Relaxed structures: UH2O4

One point defect at a time was put into UH2O4: O vacancy (2-fold site); U vacancy; O interstitial. The perfect cell has 56 atoms. In each cell the atoms and the lattice relaxed.

UH2O4 (Cmce), relaxed in r2SCAN:
{"group": "Cmce", "cell": {"a": 4.231, "b": 10.312, "c": 6.898}, "sites": [["H", "8f", 0, 0.164, 0.3545], ["O", "8f", 0, 0.0693, 0.3496], ["O", "8f", 0, 0.1605, 0.903], ["U", "4a", 0, 0, 0]]}

UH2O4 (Cmce), relaxed in LDA+U:
{"group": "Cmce", "cell": {"a": 4.183, "b": 9.972, "c": 6.755}, "sites": [["H", "8f", 0, 0.1701, 0.3566], ["O", "8f", 0, 0.07, 0.3481], ["O", "8f", 0, 0.1658, 0.8998], ["U", "4a", 0, 0, 0]]}

UH2O4 (Cmce), relaxed in r2SCAN+D3(BJ):
{"group": "Cmce", "cell": {"a": 4.215, "b": 10.24, "c": 6.852}, "sites": [["H", "8f", 0, 0.1657, 0.3548], ["O", "8f", 0, 0.0703, 0.3499], ["O", "8f", 0, 0.1615, 0.9013], ["U", "4a", 0, 0, 0]]}

A neutral U vacancy in UH2O4 (Cmce), 56-atom cell, relaxed in r2SCAN:
55
Lattice="-4.1805 0.2969 -7.0504 4.1804 0.2968 -7.0503 -4.1804 -10.3117 0.4423" pbc="T T T"
O -2.07 -3.98 -11.392
H -2.064 -2.997 -11.379
O -1.949 -1.229 -11.397
O -4.133 -6.324 -11.109
H -4.228 -8.112 -10.965
O -4.235 -9.057 -10.75
U -4.142 -4.71 -10.352
U -2.181 -9.836 -10.022
O 0.021 -3.107 -9.576
H -0.226 -1.333 -9.437
O -1.948 -8.192 -9.307
H -2.064 -6.423 -9.324
O -2.07 -5.44 -9.311
O -0.378 -0.378 -9.326
O 1.943 -0.316 -8.278
H 0.042 -6.514 -8.006
H 2.287 -1.19 -8.041
O -2.342 -0.62 -8.025
O -4.142 -5.571 -7.852
O 0.038 -5.549 -7.942
H -2.253 -1.602 -7.876
H -4.143 -6.548 -7.817
O -2.118 -3.188 -7.423
O 2.208 -3.173 -7.433
O -4.143 -8.363 -7.298
O -3.554 -0.337 -7.106
U 0.078 0.297 -7.048
U -2.049 -4.874 -6.818
U -6.229 -4.842 -6.835
O -7.734 -9.377 -6.543
O 0.037 -1.354 -6.355
O -6.298 -6.528 -6.23
O -1.973 -6.544 -6.22
H -6.431 -8.113 -5.773
O 0.038 -4.146 -5.801
H 0.037 -3.168 -5.835
O -4.142 -4.168 -5.71
O -6.52 -9.095 -5.624
H -1.895 -8.528 -5.611
H -4.139 -3.203 -5.646
O -2.236 -9.401 -5.376
O -4.555 -9.339 -4.326
O -2.039 -4.249 -4.325
H -2.075 -3.271 -4.295
H -4.404 -8.384 -4.216
O -2.417 -1.429 -4.209
O -4.16 -6.61 -4.077
U 1.999 0.119 -3.631
U -4.151 -5.007 -3.301
O -0.055 -0.66 -2.902
H -0.048 -1.605 -2.688
O 0.047 -3.393 -2.544
O -2.417 -8.585 -2.394
H -2.075 -6.743 -2.307
O -2.039 -5.765 -2.278

A neutral U vacancy in UH2O4 (Cmce), 56-atom cell, relaxed in PBEsol:
55
Lattice="-4.1418 0.1788 -6.962 4.1417 0.1786 -6.9619 -4.1415 -10.1639 0.2702" pbc="T T T"
O -2.069 -4.084 -11.338
H -2.055 -3.076 -11.318
O -1.92 -1.416 -11.264
O -4.119 -6.445 -11.046
H -4.182 -8.114 -10.942
O -4.186 -9.091 -10.782
U -4.127 -4.813 -10.304
U -2.149 -9.874 -10.063
O 0.001 -3.198 -9.526
O -1.92 -8.211 -9.347
H -2.055 -6.55 -9.29
O -2.069 -5.542 -9.27
H -0.178 -1.537 -9.337
O -0.313 -0.557 -9.236
O 1.937 -0.481 -8.148
H 0.016 -6.591 -7.962
H 2.162 -1.422 -7.96
O -2.201 -0.682 -8.033
O 0.017 -5.614 -7.909
H -2.136 -1.691 -7.908
H -4.124 -6.626 -7.775
O -4.126 -5.626 -7.823
O -2.111 -3.223 -7.451
O 2.162 -3.218 -7.45
O -4.108 -8.328 -7.41
O -3.506 -0.428 -7.057
U -6.193 -4.894 -6.828
U -2.051 -4.911 -6.818
U -4.061 -9.984 -6.689
O -7.648 -9.378 -6.593
O -6.253 -6.583 -6.196
O -1.98 -6.587 -6.196
O 0.034 -1.477 -6.239
H 0.018 -3.179 -5.872
O 0.015 -4.179 -5.823
H -1.98 -8.383 -5.688
H -6.278 -8.115 -5.74
O -4.124 -4.191 -5.737
H -4.126 -3.214 -5.684
O -6.342 -9.124 -5.616
O -2.204 -9.325 -5.501
O -4.455 -9.247 -4.413
O -2.046 -4.234 -4.357
H -4.32 -8.267 -4.311
H -2.089 -3.232 -4.314
O -2.374 -1.52 -4.159
O -4.141 -6.607 -4.12
U 1.993 0.068 -3.586
U -4.133 -4.992 -3.342
O -0.044 -0.714 -2.868
H -0.04 -1.691 -2.707
O 0.023 -3.36 -2.6
O -2.374 -8.464 -2.528
H -2.089 -6.752 -2.371
O -2.046 -5.75 -2.327

A neutral U vacancy in UH2O4 (Cmce), 56-atom cell, relaxed in LDA+U:
55
Lattice="-4.1429 0.2275 -6.8507 4.1427 0.2274 -6.8505 -4.1427 -9.974 0.3424" pbc="T T T"
O -2.044 -3.929 -11.126
H -2.042 -2.92 -11.111
O -1.947 -1.314 -11.114
O -4.103 -6.241 -10.887
H -4.209 -7.885 -10.785
O -4.214 -8.846 -10.558
U -4.109 -4.645 -10.101
U -2.184 -9.611 -9.833
O 0.025 -3.053 -9.303
H -0.185 -1.456 -9.199
O -1.948 -7.976 -9.09
H -2.042 -6.37 -9.092
O -2.044 -5.361 -9.076
O -0.324 -0.475 -9.1
O 1.918 -0.424 -8.022
O -2.214 -0.617 -7.922
H 0.041 -6.447 -7.806
O 0.035 -5.469 -7.75
H -2.138 -1.629 -7.785
H 2.164 -1.353 -7.803
O -4.108 -5.459 -7.696
H -4.112 -6.459 -7.635
O -2.077 -3.094 -7.297
O 2.159 -3.081 -7.297
O -4.127 -8.106 -7.226
O -3.524 -0.372 -6.951
U 0.044 0.228 -6.848
U -2.034 -4.772 -6.67
U -6.177 -4.746 -6.682
O -7.667 -9.15 -6.403
O -6.22 -6.424 -6.055
O -1.984 -6.436 -6.055
O 0.016 -1.412 -6.127
O 0.035 -4.058 -5.656
H 0.031 -3.059 -5.718
H -6.282 -7.891 -5.57
O -4.108 -4.049 -5.601
H -1.979 -8.165 -5.55
H -4.101 -3.071 -5.547
O -6.357 -8.902 -5.433
O -2.225 -9.094 -5.331
O -4.467 -9.043 -4.254
O -2.035 -4.127 -4.261
H -4.328 -8.061 -4.155
H -2.082 -3.124 -4.222
O -2.403 -1.476 -4.13
O -4.118 -6.464 -4.048
U 1.959 0.093 -3.52
U -4.115 -4.872 -3.251
O -0.071 -0.671 -2.796
H -0.066 -1.632 -2.567
O 0.041 -3.275 -2.464
O -2.402 -8.269 -2.373
H -2.082 -6.621 -2.28
O -2.035 -5.618 -2.24

A neutral U vacancy in UH2O4 (Cmce), 56-atom cell, relaxed in r2SCAN+D3(BJ):
55
Lattice="-4.1621 0.3268 -6.9915 4.1626 0.3265 -6.9919 -4.1619 -10.2167 0.4864" pbc="T T T"
O -2.045 -3.876 -11.265
H -2.041 -2.892 -11.262
O -1.944 -1.165 -11.328
O -4.1 -6.22 -11.023
H -4.222 -7.967 -10.852
O -4.237 -8.905 -10.604
U -4.108 -4.618 -10.241
U -2.192 -9.705 -9.89
O 0.038 -3.026 -9.441
H -0.232 -1.292 -9.364
O -0.378 -0.335 -9.262
O -1.943 -8.07 -9.155
H -2.041 -6.343 -9.221
O -2.046 -5.359 -9.218
O 1.927 -0.305 -8.204
H 2.258 -1.183 -7.967
O -2.345 -0.584 -7.972
H 0.063 -6.454 -7.921
O 0.053 -5.489 -7.852
O -4.109 -5.498 -7.763
H -2.248 -1.567 -7.817
H -4.116 -6.477 -7.724
O 2.21 -3.089 -7.353
O -2.092 -3.118 -7.347
O -4.141 -8.241 -7.203
O -3.559 -0.308 -7.053
U 0.064 0.327 -6.989
U -6.188 -4.759 -6.754
U -2.025 -4.803 -6.737
O -7.721 -9.255 -6.437
O 0.021 -1.321 -6.288
O -1.953 -6.473 -6.138
O -6.254 -6.444 -6.144
H 0.046 -3.086 -5.767
H -6.41 -7.996 -5.674
O 0.053 -4.064 -5.728
O -4.109 -4.073 -5.64
H -4.099 -3.108 -5.57
O -6.506 -8.978 -5.519
H -1.905 -8.378 -5.523
O -2.234 -9.256 -5.287
O -2.016 -4.178 -4.259
O -4.54 -9.228 -4.228
H -2.06 -3.199 -4.24
O -2.438 -1.413 -4.202
H -4.394 -8.27 -4.127
O -4.125 -6.536 -4.05
U 1.969 0.143 -3.601
U -4.118 -4.944 -3.25
O -0.075 -0.657 -2.886
H -0.06 -1.594 -2.639
O 0.063 -3.342 -2.468
O -2.437 -8.475 -2.296
H -2.06 -6.69 -2.26
O -2.016 -5.71 -2.241

A neutral O interstitial in UH2O4 (Cmce), 56-atom cell, relaxed in r2SCAN:
57
Lattice="-4.2433 0.162 -6.9505 4.2433 0.162 -6.9505 -4.2433 -10.4283 0.2438" pbc="T T T"
U 0.008 0.318 -13.778
O -2.109 -4.209 -11.454
H -2.109 -3.237 -11.377
O -4.235 -9.421 -11.073
H -4.235 -8.446 -11.12
O -2.101 -1.381 -10.994
U -6.352 -10.17 -10.05
U -2.119 -10.17 -10.05
O 0.008 -3.305 -9.725
O -2.086 -8.517 -9.38
O -2.092 -5.583 -9.357
H 0.008 -1.459 -9.351
H -2.132 -6.556 -9.33
O 0.008 -0.485 -9.268
O -4.235 -6.748 -8.691
H -4.235 -7.489 -8.022
O 0.008 -5.76 -7.955
H 0.008 -6.732 -7.893
O -4.235 -5.543 -7.923
H -2.122 -1.524 -7.876
H 2.138 -1.524 -7.876
O -2.101 -0.545 -7.873
O 2.117 -0.545 -7.873
O -2.067 -3.312 -7.522
O 2.083 -3.312 -7.522
O 0.008 -8.619 -7.235
O -4.235 -8.684 -7.136
U -2.083 -4.995 -6.912
U 0.008 0.063 -6.784
O -6.298 -6.671 -6.314
O -2.173 -6.671 -6.314
O -4.235 -1.505 -6.178
O 0.008 -1.597 -6.142
O -4.235 -4.33 -5.877
O 0.008 -4.299 -5.863
H -4.235 -3.354 -5.877
H 0.008 -3.322 -5.882
H -6.337 -8.602 -5.593
H -2.134 -8.602 -5.593
O -6.358 -9.573 -5.516
O -2.112 -9.573 -5.516
O -2.118 -4.371 -4.504
O 0.008 -6.67 -4.391
H -2.118 -3.399 -4.426
O -4.235 -9.657 -4.151
H -4.235 -8.68 -4.167
O -4.235 -6.792 -4.085
O -2.126 -1.543 -4.044
U -4.235 -5.118 -3.454
U 0.008 -5.109 -3.514
O 0.008 -3.46 -2.817
O -2.141 -8.679 -2.43
H -2.095 -6.718 -2.379
O -2.135 -5.745 -2.406
H 0.008 -1.627 -2.385
O 0.008 -0.653 -2.308
U -2.144 -5.157 0.038

A neutral O interstitial in UH2O4 (Cmce), 56-atom cell, relaxed in PBEsol:
57
Lattice="-4.2035 0.1308 -6.8757 4.2035 0.1308 -6.8757 -4.2035 -10.2392 0.1988" pbc="T T T"
U 0.008 0.254 -13.655
O -2.088 -4.171 -11.328
O -4.196 -6.479 -11.239
H -2.093 -3.18 -11.24
H -4.196 -8.282 -11.085
O -4.196 -9.277 -11.029
O -2.081 -1.438 -10.902
U -6.292 -10.023 -10.007
U -2.099 -10.023 -10.007
O 0.008 -3.237 -9.617
O -2.071 -8.356 -9.34
H 0.008 -1.514 -9.285
H -2.095 -6.518 -9.232
O -2.057 -5.526 -9.241
O 0.008 -0.521 -9.191
O -4.196 -6.628 -8.652
H -4.196 -7.437 -8.004
H 0.008 -6.707 -7.764
O 0.008 -5.716 -7.842
O -4.196 -5.473 -7.828
H -2.096 -1.585 -7.781
H 2.112 -1.585 -7.781
O -2.078 -0.584 -7.801
O 2.094 -0.584 -7.801
O -2.042 -3.251 -7.448
O 2.058 -3.251 -7.448
O 0.008 -8.453 -7.245
O -4.196 -8.518 -7.146
U -2.054 -4.943 -6.826
U 2.07 -4.943 -6.826
U 0.008 0.032 -6.727
O -6.236 -6.632 -6.221
O -2.155 -6.632 -6.221
O 0.008 -1.632 -6.061
O -4.196 -1.546 -6.118
O -4.196 -4.276 -5.819
O 0.008 -4.236 -5.798
H -4.196 -3.281 -5.847
H 0.008 -3.237 -5.832
H -6.275 -8.415 -5.631
H -2.116 -8.415 -5.631
O -6.296 -9.404 -5.53
O -2.095 -9.404 -5.53
O -2.1 -4.302 -4.452
H -2.095 -3.31 -4.365
O -4.196 -9.478 -4.171
H -4.196 -8.48 -4.172
O -4.196 -6.727 -4.033
O -2.106 -1.569 -4.026
U 0.008 -5.037 -3.472
U -4.196 -5.036 -3.413
O 0.008 -3.366 -2.787
O -2.117 -8.487 -2.464
H -2.092 -6.649 -2.356
O -2.131 -5.657 -2.365
H 0.008 -1.658 -2.397
O 0.008 -0.663 -2.304

A neutral O interstitial in UH2O4 (Cmce), 56-atom cell, relaxed in LDA+U:
57
Lattice="-4.1953 0.1574 -6.8123 4.1953 0.1574 -6.8122 -4.1953 -10.0279 0.2414" pbc="T T T"
U -4.187 -9.709 -13.259
O -2.086 -4.029 -11.233
O -4.187 -6.336 -11.139
H -2.084 -3.037 -11.136
O -4.187 -9.038 -10.857
H -4.187 -8.04 -10.917
O -2.07 -1.375 -10.795
U -6.281 -9.767 -9.843
U -2.094 -9.767 -9.843
O 0.008 -3.114 -9.504
O -2.06 -8.123 -9.152
O -2.077 -5.377 -9.164
H 0.008 -1.452 -9.17
H -2.117 -6.37 -9.149
O 0.008 -0.459 -9.062
O -4.187 -6.491 -8.576
H -4.187 -7.293 -7.939
O 0.008 -5.56 -7.825
H 0.008 -6.549 -7.72
O -4.187 -5.358 -7.731
H -2.097 -1.518 -7.701
H 2.113 -1.518 -7.701
O -2.079 -0.517 -7.722
O 2.095 -0.517 -7.722
O -2.041 -3.141 -7.388
O 2.057 -3.141 -7.388
O 0.008 -8.218 -7.111
O -4.187 -8.276 -6.966
U -2.064 -4.821 -6.771
U 0.008 0.066 -6.634
O -6.252 -6.493 -6.155
O -2.123 -6.493 -6.155
O 0.008 -1.593 -5.99
O -4.187 -1.497 -6.031
H -4.187 -3.165 -5.775
H 0.008 -3.155 -5.784
O -4.187 -4.162 -5.746
O 0.008 -4.155 -5.742
H -6.265 -8.188 -5.511
H -2.11 -8.188 -5.511
O -6.286 -9.175 -5.387
O -2.089 -9.175 -5.387
O -2.094 -4.187 -4.421
H -2.096 -3.194 -4.323
O -4.187 -9.269 -4.066
H -4.187 -8.269 -4.081
O -4.187 -6.583 -4.037
O -2.109 -1.533 -3.982
U 0.008 -4.92 -3.464
U -4.187 -4.92 -3.378
O 0.008 -3.286 -2.73
O -2.102 -5.534 -2.351
O -2.119 -8.28 -2.34
H -2.063 -6.528 -2.337
H 0.008 -1.633 -2.349
O 0.008 -0.638 -2.251
U -2.116 -4.978 0.041

A neutral O interstitial in UH2O4 (Cmce), 56-atom cell, relaxed in r2SCAN+D3(BJ):
57
Lattice="-4.23 0.1793 -6.9043 4.23 0.1793 -6.9043 -4.23 -10.3304 0.2704" pbc="T T T"
U -4.222 -9.972 -13.4
O -2.103 -4.129 -11.373
H -2.103 -3.156 -11.294
H -4.222 -8.306 -11.008
O -4.222 -9.28 -10.946
O -2.093 -1.347 -10.924
U -6.334 -10.042 -9.94
U -2.11 -10.042 -9.94
O 0.008 -3.239 -9.645
O -2.066 -8.393 -9.26
H -2.119 -6.493 -9.268
O -2.084 -5.52 -9.299
H 0.008 -1.437 -9.282
O 0.008 -0.464 -9.196
O -4.222 -6.682 -8.646
H -4.222 -7.421 -7.971
O 0.008 -5.708 -7.9
O -4.222 -5.479 -7.876
H 0.008 -6.68 -7.834
H -2.116 -1.502 -7.812
H 2.132 -1.502 -7.812
O -2.095 -0.523 -7.805
O 2.111 -0.523 -7.805
O -2.061 -3.253 -7.479
O 2.077 -3.253 -7.479
O 0.008 -8.5 -7.153
O -4.222 -8.566 -7.052
U -2.075 -4.935 -6.865
U 0.008 0.085 -6.724
O -6.271 -6.608 -6.259
O -2.173 -6.608 -6.259
O 0.008 -1.575 -6.079
O -4.222 -1.481 -6.113
O -4.222 -4.27 -5.836
O 0.008 -4.238 -5.825
H -4.222 -3.293 -5.834
H 0.008 -3.26 -5.839
H -6.317 -8.473 -5.52
H -2.127 -8.473 -5.52
O -6.34 -9.444 -5.435
O -2.104 -9.444 -5.435
O -2.111 -4.308 -4.468
O 0.008 -6.611 -4.379
H -2.111 -3.335 -4.389
O -4.222 -9.546 -4.08
H -4.222 -8.569 -4.101
O -4.222 -6.738 -4.068
O -2.121 -1.526 -4.019
U 0.008 -5.054 -3.489
U -4.222 -5.065 -3.431
O 0.008 -3.409 -2.781
O -2.148 -8.572 -2.356
H -2.095 -6.673 -2.363
O -2.13 -5.7 -2.395
H 0.008 -1.624 -2.361
O 0.008 -0.649 -2.281
U -2.139 -5.114 0.039
